Relaxed structures: In8SeS7

In In8SeS7, one S atom in 14 (site 1 of 7) was replaced by P or Br. All runs used one cell of 32 atoms, in which the atoms and the lattice relaxed.

P substituting for S (site 1 of 7) in In8SeS7 (Pm), 1 in 14, relaxed in r2SCAN:
32
Lattice="-4.626 -4.0033 -0.0299 4.626 -4.0033 0.0299 0.1315 4.0033 21.5106" pbc="T T T"
In -4.17 -4.006 1.245
In 0.456 -4.001 1.275
Se -2.44 -2.002 1.596
Se 2.194 -2.002 1.632
S -0.163 -3.99 3.733
S -0.163 -0.013 3.733
In -1.768 -2.002 4.153
In 2.932 -2.002 4.17
In 1.788 -2.002 6.722
In -2.824 -2.002 6.757
S 0.202 -3.977 7.06
S 0.202 -0.026 7.06
S 2.56 -2.002 9.136
P -2.144 -2.002 9.221
In -0.542 -3.994 9.478
In -0.542 -0.009 9.478
In 0.699 -4.016 12.031
In 0.699 0.012 12.031
S -2.352 -2.002 12.405
S 2.262 -2.002 12.413
S -0.053 -4.01 14.446
S -0.053 0.007 14.446
In -1.606 -2.002 14.829
In 3 -2.002 14.843
In -2.769 -2.002 17.375
In 1.854 -2.002 17.399
S 0.292 -4.005 17.763
S 0.292 0.002 17.763
S -2.029 -2.002 19.783
S 2.593 -2.002 19.808
In -0.465 0.002 20.178
In 4.161 -0.002 20.208

P substituting for S (site 1 of 7) in In8SeS7 (Pm), 1 in 14, relaxed in PBEsol (doubtful: it relaxed to a cell whose proportions differ from the given one's by over 8%):
32
Lattice="-4.2562 -3.9711 -0.0158 4.2562 -3.9711 0.0158 0.0547 3.9711 21.6675" pbc="T T T"
In -3.922 -3.972 1.29
In 0.334 -3.97 1.306
Se -2.109 -1.986 1.584
Se 2.153 -1.986 1.59
S -0.001 -3.958 3.822
S -0.001 -0.013 3.822
In -1.688 -1.986 4.2
In 2.655 -1.986 4.181
In 1.653 -1.986 6.76
In -2.544 -1.986 6.862
S 0.007 -3.956 7.023
S 0.007 -0.015 7.023
S 2.166 -1.986 9.229
P -2.165 -1.986 9.404
In -0.466 -3.981 9.502
In -0.466 0.01 9.502
In 0.542 -3.977 12.147
In 0.542 0.006 12.147
S -2.052 -1.986 12.415
S 2.178 -1.986 12.445
S 0.057 -3.979 14.621
S 0.057 0.008 14.621
In -1.577 -1.986 14.914
In 2.671 -1.986 14.935
In -2.549 -1.986 17.517
In 1.7 -1.986 17.539
S 0.071 -3.974 17.831
S 0.071 0.003 17.831
S -2.061 -1.986 19.985
S 2.189 -1.986 20.006
In -0.417 0.002 20.305
In 3.839 -0.002 20.321

P substituting for S (site 1 of 7) in In8SeS7 (Pm), 1 in 14, relaxed in r2SCAN+D3(BJ)-ATM:
32
Lattice="-4.4529 -3.9899 -0.0249 4.4529 -3.9899 0.0249 0.1026 3.9899 21.611" pbc="T T T"
In -4.042 -3.992 1.258
In 0.411 -3.988 1.283
Se -2.29 -1.995 1.598
Se 2.171 -1.995 1.626
S -0.091 -3.976 3.766
S -0.091 -0.014 3.766
In -1.716 -1.995 4.178
In 2.813 -1.995 4.186
In 1.721 -1.995 6.743
In -2.702 -1.995 6.791
S 0.122 -3.967 7.069
S 0.122 -0.023 7.069
S 2.387 -1.995 9.185
P -2.144 -1.995 9.283
In -0.517 -3.984 9.511
In -0.517 -0.005 9.511
In 0.646 -4.004 12.094
In 0.646 0.014 12.094
S -2.211 -1.995 12.455
S 2.228 -1.995 12.453
S 0 -3.996 14.535
S 0 0.006 14.535
In -1.575 -1.995 14.904
In 2.862 -1.995 14.913
In -2.675 -1.995 17.461
In 1.776 -1.995 17.481
S 0.194 -3.991 17.828
S 0.194 0.002 17.828
S -2.039 -1.995 19.894
S 2.41 -1.995 19.915
In -0.451 0.002 20.269
In 4.002 -0.002 20.294

Br substituting for S (site 1 of 7) in In8SeS7 (Pm), 1 in 14, relaxed in r2SCAN:
32
Lattice="-4.6276 -3.9979 -0.0029 4.6276 -3.9979 0.0029 -0.0033 3.9979 21.8555" pbc="T T T"
In -4.197 -3.989 1.268
In 0.431 -4.007 1.271
Se -2.41 -1.999 1.583
Se 2.184 -1.999 1.628
S -0.126 -4.025 3.794
S -0.126 0.027 3.794
In -1.643 -1.999 4.086
In 2.855 -1.999 4.166
In -3.131 -1.999 6.447
In 1.805 -1.999 6.789
S 0.146 -3.959 7.138
S 0.146 -0.039 7.138
Br -2.189 -1.999 9.203
S 2.525 -1.999 9.229
In -0.327 -4.153 9.662
In -0.327 0.155 9.662
In 0.555 -3.99 12.397
In 0.555 -0.008 12.397
S -2.459 -1.999 12.689
S 2.171 -1.999 12.679
S -0.177 -3.998 14.813
S -0.177 0 14.813
In -1.761 -1.999 15.143
In 2.864 -1.999 15.136
In -2.92 -1.999 17.707
In 1.713 -1.999 17.703
S 0.135 -3.996 18.063
S 0.135 -0.002 18.063
S -2.188 -1.999 20.131
S 2.449 -1.999 20.124
In -0.597 -0.003 20.486
In 4.031 0.003 20.489

Br substituting for S (site 1 of 7) in In8SeS7 (Pm), 1 in 14, relaxed in PBEsol (doubtful: it relaxed to a cell whose proportions differ from the given one's by over 8%):
32
Lattice="-4.2361 -3.9944 -0.0005 4.2361 -3.9944 0.0005 -0.0145 3.9944 22.0248" pbc="T T T"
In -3.963 -3.984 1.298
In 0.273 -4.005 1.299
Se -2.087 -1.997 1.537
Se 2.12 -1.997 1.611
S 0.023 -4.021 3.886
S 0.023 0.027 3.886
In -1.531 -1.997 4.091
In 2.549 -1.997 4.208
In -2.808 -1.997 6.541
In 1.679 -1.997 6.875
S -0.019 -3.968 7.195
S -0.019 -0.027 7.195
Br -2.095 -1.997 9.366
S 2.153 -1.997 9.379
In -0.25 -4.146 9.738
In -0.25 0.152 9.738
In 0.441 -3.981 12.481
In 0.441 -0.013 12.481
S -2.116 -1.997 12.729
S 2.117 -1.997 12.702
S -0.022 -3.995 14.949
S -0.022 0.001 14.949
In -1.669 -1.997 15.24
In 2.561 -1.997 15.221
In 1.626 -1.997 17.85
In -2.62 -1.997 17.859
S -0.019 -3.992 18.11
S -0.019 -0.003 18.11
S -2.143 -1.997 20.338
S 2.103 -1.997 20.329
In -0.46 -0.004 20.603
In 3.776 0.004 20.603

Br substituting for S (site 1 of 7) in In8SeS7 (Pm), 1 in 14, relaxed in r2SCAN+D3(BJ)-ATM:
32
Lattice="-4.4493 -3.9933 -0.0039 4.4493 -3.9933 0.0039 0.0012 3.9933 21.9415" pbc="T T T"
In -4.071 -3.984 1.274
In 0.378 -4.003 1.278
Se -2.261 -1.997 1.579
Se 2.156 -1.997 1.627
S -0.059 -4.022 3.829
S -0.059 0.028 3.829
In -1.579 -1.997 4.102
In 2.723 -1.997 4.188
In -3.002 -1.997 6.481
In 1.741 -1.997 6.824
S 0.073 -3.959 7.167
S 0.073 -0.034 7.167
Br -2.152 -1.997 9.267
S 2.361 -1.997 9.292
In -0.296 -4.147 9.704
In -0.296 0.154 9.704
In 0.523 -3.983 12.436
In 0.523 -0.01 12.436
S -2.294 -1.997 12.716
S 2.156 -1.997 12.705
S -0.098 -3.993 14.876
S -0.098 0 14.876
In -1.701 -1.997 15.197
In 2.747 -1.997 15.19
In -2.785 -1.997 17.776
In 1.671 -1.997 17.773
S 0.073 -3.991 18.105
S 0.073 -0.002 18.105
S -2.161 -1.997 20.225
S 2.299 -1.997 20.22
In -0.544 -0.003 20.556
In 3.906 0.003 20.56
